Relaxed structures: TaV3Pd4

In TaV3Pd4, every Pd atom was replaced by Ni, Cu or Pt. Each began in the structure of TaV3Pd4, and the atoms and the lattice relaxed within its symmetry.

TaV3Pd4 (Pmm2), relaxed in PBEsol (VASP):
{"group": "Pmm2", "cell": {"a": 3.135, "b": 6.251, "c": 5.894}, "sites": [["Pd", "1a", 0, 0, 0.3593], ["Pd", "1b", 0, 0.5, 0.3456], ["Pd", "2h", 0.5, 0.2672, 0.6366], ["Ta", "1a", 0, 0, 0.861], ["V", "1b", 0, 0.5, 0.886], ["V", "2h", 0.5, 0.2528, 0.133]]}

TaV3Pd4 (Pmm2), relaxed in MS0 (VASP):
{"group": "Pmm2", "cell": {"a": 3.162, "b": 6.203, "c": 5.933}, "sites": [["Pd", "1a", 0, 0, 0.3564], ["Pd", "1b", 0, 0.5, 0.3459], ["Pd", "2h", 0.5, 0.2651, 0.6385], ["Ta", "1a", 0, 0, 0.8627], ["V", "1b", 0, 0.5, 0.8785], ["V", "2h", 0.5, 0.2536, 0.1353]]}

TaV3Ni4 (Pmm2), relaxed in PBEsol (VASP):
{"group": "Pmm2", "cell": {"a": 2.998, "b": 5.984, "c": 5.476}, "sites": [["Ni", "1a", 0, 0, 0.3716], ["Ni", "1b", 0, 0.5, 0.3667], ["Ni", "2h", 0.5, 0.2695, 0.6188], ["Ta", "1a", 0, 0, 0.8481], ["V", "1b", 0, 0.5, 0.8637], ["V", "2h", 0.5, 0.2553, 0.1517]]}

TaV3Ni4 (Pmm2), relaxed in MS0 (VASP):
{"group": "Pmm2", "cell": {"a": 2.988, "b": 5.996, "c": 5.502}, "sites": [["Ni", "1a", 0, 0, 0.3717], ["Ni", "1b", 0, 0.5, 0.3664], ["Ni", "2h", 0.5, 0.2701, 0.6193], ["Ta", "1a", 0, 0, 0.8465], ["V", "1b", 0, 0.5, 0.8607], ["V", "2h", 0.5, 0.2545, 0.1536]]}

TaV3Cu4 (Pmm2), relaxed in PBEsol (VASP):
{"group": "Pmm2", "cell": {"a": 3.378, "b": 5.564, "c": 5.509}, "sites": [["Cu", "1a", 0, 0, 0.3802], ["Cu", "1b", 0, 0.5, 0.3847], ["Cu", "2h", 0.5, 0.2599, 0.6075], ["Ta", "1a", 0, 0, 0.8662], ["V", "1b", 0, 0.5, 0.8774], ["V", "2h", 0.5, 0.2574, 0.1338]]}

TaV3Cu4 (Pmm2), relaxed in MS0 (VASP):
{"group": "Pmm2", "cell": {"a": 3.386, "b": 5.552, "c": 5.509}, "sites": [["Cu", "1a", 0, 0, 0.3809], ["Cu", "1b", 0, 0.5, 0.382], ["Cu", "2h", 0.5, 0.2586, 0.608], ["Ta", "1a", 0, 0, 0.8658], ["V", "1b", 0, 0.5, 0.8727], ["V", "2h", 0.5, 0.2559, 0.1368]]}

TaV3Pt4 (Pmm2), relaxed in PBEsol (VASP):
{"group": "Pmm2", "cell": {"a": 3.229, "b": 6.382, "c": 5.729}, "sites": [["Pt", "1a", 0, 0, 0.3573], ["Pt", "1b", 0, 0.5, 0.3383], ["Pt", "2h", 0.5, 0.2695, 0.64], ["Ta", "1a", 0, 0, 0.8567], ["V", "1b", 0, 0.5, 0.8774], ["V", "2h", 0.5, 0.25, 0.1407]]}

TaV3Pt4 (Pmm2), relaxed in MS0 (VASP):
{"group": "Pmm2", "cell": {"a": 3.223, "b": 6.384, "c": 5.718}, "sites": [["Pt", "1a", 0, 0, 0.3576], ["Pt", "1b", 0, 0.5, 0.3392], ["Pt", "2h", 0.5, 0.2699, 0.6399], ["Ta", "1a", 0, 0, 0.8551], ["V", "1b", 0, 0.5, 0.8724], ["V", "2h", 0.5, 0.2503, 0.1435]]}

TaV3Ni4 (Pmm2), held on the lattice of TaV3Pd4, relaxed in r2SCAN (VASP):
{"group": "Pmm2", "cell": {"a": 3.146, "b": 6.244, "c": 6.016}, "sites": [["Ni", "1a", 0, 0, 0.3631], ["Ni", "1b", 0, 0.5, 0.356], ["Ni", "2h", 0.5, 0.2714, 0.6307], ["Ta", "1a", 0, 0, 0.8452], ["V", "1b", 0, 0.5, 0.8653], ["V", "2h", 0.5, 0.2534, 0.15]]}

TaV3Ni4 (Pmm2), held on the lattice of TaV3Pd4, relaxed in PBEsol (VASP):
{"group": "Pmm2", "cell": {"a": 3.132, "b": 6.256, "c": 5.894}, "sites": [["Ni", "1a", 0, 0, 0.3657], ["Ni", "1b", 0, 0.5, 0.358], ["Ni", "2h", 0.5, 0.2711, 0.6279], ["Ta", "1a", 0, 0, 0.8452], ["V", "1b", 0, 0.5, 0.8654], ["V", "2h", 0.5, 0.2537, 0.1505]]}

TaV3Ni4 (Pmm2), held on the lattice of TaV3Pd4, relaxed in MS0 (VASP):
{"group": "Pmm2", "cell": {"a": 3.154, "b": 6.222, "c": 5.932}, "sites": [["Ni", "1a", 0, 0, 0.3631], ["Ni", "1b", 0, 0.5, 0.3577], ["Ni", "2h", 0.5, 0.2715, 0.6299], ["Ta", "1a", 0, 0, 0.8442], ["V", "1b", 0, 0.5, 0.863], ["V", "2h", 0.5, 0.2542, 0.1516]]}
